Relaxed structures: AuRhO2

In AuRhO2, every Rh atom was replaced by Al, Ni or Ga. Each began in the structure of AuRhO2, and the atoms and the lattice relaxed within its symmetry.

AuRhO2 (P63/mmc), relaxed in optB88-vdW (VASP):
{"group": "P6_3/mmc", "cell": {"a": 3.114, "c": 12.373}, "sites": [["Au", "2c", "1/3", "2/3", 0.25], ["O", "4f", "1/3", "2/3", 0.0812], ["Rh", "2a", 0, 0, 0]]}

AuRhO2 (P63/mmc), relaxed in r2SCAN-L (VASP):
{"group": "P6_3/mmc", "cell": {"a": 3.119, "c": 12.324}, "sites": [["Au", "2c", "1/3", "2/3", 0.25], ["O", "4f", "1/3", "2/3", 0.0809], ["Rh", "2a", 0, 0, 0]]}

AuRhO2 (P63/mmc), relaxed in HSE12s (our DFT code):
{"group": "P6_3/mmc", "cell": {"a": 3.084, "c": 12.09}, "sites": [["Au", "2c", "1/3", "2/3", 0.25], ["O", "4f", "1/3", "2/3", 0.0806], ["Rh", "2a", 0, 0, 0]]}

AuRhO2 (P63/mmc), relaxed in LDA (SIESTA):
{"group": "P6_3/mmc", "cell": {"a": 3.039, "c": 12.196}, "sites": [["Au", "2c", "1/3", "2/3", 0.25], ["O", "4f", "1/3", "2/3", 0.0811], ["Rh", "2a", 0, 0, 0]]}

AuAlO2 (P63/mmc), relaxed in r2SCAN-L (VASP):
{"group": "P6_3/mmc", "cell": {"a": 2.908, "c": 12.294}, "sites": [["Al", "2a", 0, 0, 0], ["Au", "2c", "1/3", "2/3", 0.25], ["O", "4f", "1/3", "2/3", 0.0765]]}

AuAlO2 (P63/mmc), relaxed in HSE12s (our DFT code):
{"group": "P6_3/mmc", "cell": {"a": 2.897, "c": 12.085}, "sites": [["Al", "2a", 0, 0, 0], ["Au", "2c", "1/3", "2/3", 0.25], ["O", "4f", "1/3", "2/3", 0.0774]]}

AuNiO2 (P63/mmc), spin-polarized, relaxed in r2SCAN (our DFT code):
{"group": "P6_3/mmc", "cell": {"a": 2.956, "c": 12.043}, "sites": [["Au", "2c", "1/3", "2/3", 0.25], ["Ni", "2a", 0, 0, 0], ["O", "4f", "1/3", "2/3", 0.0814]]}

AuNiO2 (P63/mmc), spin-polarized, relaxed in r2SCAN-L (VASP):
{"group": "P6_3/mmc", "cell": {"a": 2.972, "c": 12.131}, "sites": [["Au", "2c", "1/3", "2/3", 0.25], ["Ni", "2a", 0, 0, 0], ["O", "4f", "1/3", "2/3", 0.0802]]}

AuNiO2 (P63/mmc), spin-polarized, relaxed in HSE12s (our DFT code) (doubtful):
{"group": "P6_3/mmc", "cell": {"a": 2.987, "c": 11.929}, "sites": [["Au", "2c", "1/3", "2/3", 0.25], ["Ni", "2a", 0, 0, 0], ["O", "4f", "1/3", "2/3", 0.0861]]}

AuNiO2 (P63/mmc), spin-polarized, relaxed in HSE06 (our DFT code):
{"group": "P6_3/mmc", "cell": {"a": 2.987, "c": 11.956}, "sites": [["Au", "2c", "1/3", "2/3", 0.25], ["Ni", "2a", 0, 0, 0], ["O", "4f", "1/3", "2/3", 0.0834]]}

AuGaO2 (P63/mmc), relaxed in optB88-vdW (VASP):
{"group": "P6_3/mmc", "cell": {"a": 3.034, "c": 12.439}, "sites": [["Au", "2c", "1/3", "2/3", 0.25], ["Ga", "2a", 0, 0, 0], ["O", "4f", "1/3", "2/3", 0.0804]]}

AuGaO2 (P63/mmc), relaxed in r2SCAN-L (VASP):
{"group": "P6_3/mmc", "cell": {"a": 3.024, "c": 12.402}, "sites": [["Au", "2c", "1/3", "2/3", 0.25], ["Ga", "2a", 0, 0, 0], ["O", "4f", "1/3", "2/3", 0.0799]]}

AuGaO2 (P63/mmc), relaxed in HSE12s (our DFT code):
{"group": "P6_3/mmc", "cell": {"a": 3.001, "c": 12.183}, "sites": [["Au", "2c", "1/3", "2/3", 0.25], ["Ga", "2a", 0, 0, 0], ["O", "4f", "1/3", "2/3", 0.0801]]}

AuGaO2 (P63/mmc), relaxed in HSE06 (our DFT code):
{"group": "P6_3/mmc", "cell": {"a": 3.014, "c": 12.243}, "sites": [["Au", "2c", "1/3", "2/3", 0.25], ["Ga", "2a", 0, 0, 0], ["O", "4f", "1/3", "2/3", 0.0803]]}

AuGaO2 (P63/mmc), relaxed in LDA (SIESTA):
{"group": "P6_3/mmc", "cell": {"a": 2.972, "c": 12.251}, "sites": [["Au", "2c", "1/3", "2/3", 0.25], ["Ga", "2a", 0, 0, 0], ["O", "4f", "1/3", "2/3", 0.0811]]}

AuNiO2 (P63/mmc), held on the lattice of AuRhO2, spin-polarized, relaxed in r2SCAN (our DFT code):
{"group": "P6_3/mmc", "cell": {"a": 3.096, "c": 12.243}, "sites": [["Au", "2c", "1/3", "2/3", 0.25], ["Ni", "2a", 0, 0, 0], ["O", "4f", "1/3", "2/3", 0.0809]]}

AuNiO2 (P63/mmc), held on the lattice of AuRhO2, spin-polarized, relaxed in PBEsol (our DFT code):
{"group": "P6_3/mmc", "cell": {"a": 3.068, "c": 12.213}, "sites": [["Au", "2c", "1/3", "2/3", 0.25], ["Ni", "2a", 0, 0, 0], ["O", "4f", "1/3", "2/3", 0.0787]]}

AuNiO2 (P63/mmc), held on the lattice of AuRhO2, spin-polarized, relaxed in r2SCAN-L (VASP):
{"group": "P6_3/mmc", "cell": {"a": 3.119, "c": 12.324}, "sites": [["Au", "2c", "1/3", "2/3", 0.25], ["Ni", "2a", 0, 0, 0], ["O", "4f", "1/3", "2/3", 0.0792]]}

AuNiO2 (P63/mmc), held on the lattice of AuRhO2, spin-polarized, relaxed in HSE12s (our DFT code) (doubtful):
{"group": "P6_3/mmc", "cell": {"a": 3.084, "c": 12.093}, "sites": [["Au", "2c", "1/3", "2/3", 0.25], ["Ni", "2a", 0, 0, 0], ["O", "4f", "1/3", "2/3", 0.0862]]}

AuNiO2 (P63/mmc), held on the lattice of AuRhO2, spin-polarized, relaxed in HSE06 (our DFT code):
{"group": "P6_3/mmc", "cell": {"a": 3.094, "c": 12.145}, "sites": [["Au", "2c", "1/3", "2/3", 0.25], ["Ni", "2a", 0, 0, 0], ["O", "4f", "1/3", "2/3", 0.0838]]}
